Relaxed structures: MgHg2Zn2S5

In MgHg2Zn2S5, every Mg atom was replaced by Be, Cd or Sn. Each began in the structure of MgHg2Zn2S5, and the atoms and the lattice relaxed within its symmetry.

MgHg2Zn2S5 (C2221), relaxed in r2SCAN (VASP):
{"group": "C222_1", "cell": {"a": 5.635, "b": 28.492, "c": 5.64}, "sites": [["Hg", "4b", 0, 0.0566, 0.25], ["Hg", "4b", 0, 0.4448, 0.25], ["Mg", "4b", 0, 0.1584, 0.75], ["S", "4a", 0.2468, 0, 0.5], ["S", "8c", 0.2412, 0.3879, 0.5064], ["S", "8c", 0.2423, 0.2947, 0.9921], ["Zn", "4b", 0, 0.25, 0.25], ["Zn", "4b", 0, 0.3416, 0.75]]}

BeHg2Zn2S5 (C2221), relaxed in PBEsol (VASP):
{"group": "C222_1", "cell": {"a": 5.395, "b": 27.918, "c": 5.396}, "sites": [["Be", "4b", 0, 0.1596, 0.75], ["Hg", "4b", 0, 0.0581, 0.25], ["Hg", "4b", 0, 0.44, 0.25], ["S", "4a", 0.2446, 0.5, 0], ["S", "8c", 0.2321, 0.1183, 0.9857], ["S", "8c", 0.2327, 0.2024, 0.5181], ["Zn", "4b", 0, 0.2498, 0.25], ["Zn", "4b", 0, 0.3397, 0.75]]}

CdHg2Zn2S5 (C2221), relaxed in PBEsol (VASP):
{"group": "C222_1", "cell": {"a": 5.649, "b": 28.442, "c": 5.647}, "sites": [["Cd", "4b", 0, 0.3419, 0.75], ["Hg", "4b", 0, 0.0536, 0.25], ["Hg", "4b", 0, 0.4439, 0.25], ["S", "4a", 0.2445, 0.5, 0], ["S", "8c", 0.2339, 0.1097, 0.9881], ["S", "8c", 0.2351, 0.2064, 0.5155], ["Zn", "4b", 0, 0.1576, 0.75], ["Zn", "4b", 0, 0.2499, 0.25]]}

SnHg2Zn2S5 (C2221), relaxed in PBEsol (VASP):
{"group": "C222_1", "cell": {"a": 5.865, "b": 27.994, "c": 5.845}, "sites": [["Hg", "4b", 0, 0.0495, 0.25], ["Hg", "4b", 0, 0.4435, 0.25], ["S", "4a", 0.2372, 0.5, 0], ["S", "8c", 0.2161, 0.2096, 0.5349], ["S", "8c", 0.2177, 0.1056, 0.9779], ["Sn", "4b", 0, 0.3413, 0.75], ["Zn", "4b", 0, 0.1562, 0.75], ["Zn", "4b", 0, 0.2498, 0.25]]}

CdHg2Zn2S5 (C2221), held on the lattice of MgHg2Zn2S5, relaxed in r2SCAN (VASP):
{"group": "C222_1", "cell": {"a": 5.635, "b": 28.49, "c": 5.64}, "sites": [["Cd", "4b", 0, 0.1583, 0.75], ["Hg", "4b", 0, 0.0575, 0.25], ["Hg", "4b", 0, 0.4475, 0.25], ["S", "4a", 0.2399, 0, 0.5], ["S", "8c", 0.2309, 0.3899, 0.5106], ["S", "8c", 0.2348, 0.2934, 0.9837], ["Zn", "4b", 0, 0.2502, 0.25], ["Zn", "4b", 0, 0.342, 0.75]]}

CdHg2Zn2S5 (C2221), held on the lattice of MgHg2Zn2S5, relaxed in PBEsol (VASP):
{"group": "C222_1", "cell": {"a": 5.619, "b": 28.218, "c": 5.615}, "sites": [["Cd", "4b", 0, 0.3417, 0.75], ["Hg", "4b", 0, 0.0531, 0.25], ["Hg", "4b", 0, 0.4433, 0.25], ["S", "4a", 0.2424, 0.5, 0], ["S", "8c", 0.2328, 0.1098, 0.9891], ["S", "8c", 0.2351, 0.2065, 0.516], ["Zn", "4b", 0, 0.1576, 0.75], ["Zn", "4b", 0, 0.2498, 0.25]]}
